Relaxed structures: Ga3PAsSb

In Ga3PAsSb, every As atom was replaced by N or Bi. Each began in the structure of Ga3PAsSb, and the atoms and the lattice relaxed within its symmetry.

Ga3PNSb (P3m1), relaxed in PBE (SIESTA):
{"group": "P3m1", "cell": {"a": 3.854, "c": 9.753}, "sites": [["Ga", "1a", 0, 0, 0.2164], ["Ga", "1b", "1/3", "2/3", 0.6363], ["Ga", "1c", "2/3", "1/3", 0.8867], ["N", "1c", "2/3", "1/3", 0.6832], ["P", "1a", 0, 0, 0.9754], ["Sb", "1b", "1/3", "2/3", 0.352]]}

Ga3PBiSb (P3m1), relaxed in PBE (SIESTA):
{"group": "P3m1", "cell": {"a": 4.309, "c": 10.601}, "sites": [["Bi", "1c", "2/3", "1/3", 0.6778], ["Ga", "1a", 0, 0, 0.2304], ["Ga", "1b", "1/3", "2/3", 0.5742], ["Ga", "1c", "2/3", "1/3", 0.9429], ["P", "1a", 0, 0, 0.0034], ["Sb", "1b", "1/3", "2/3", 0.3212]]}
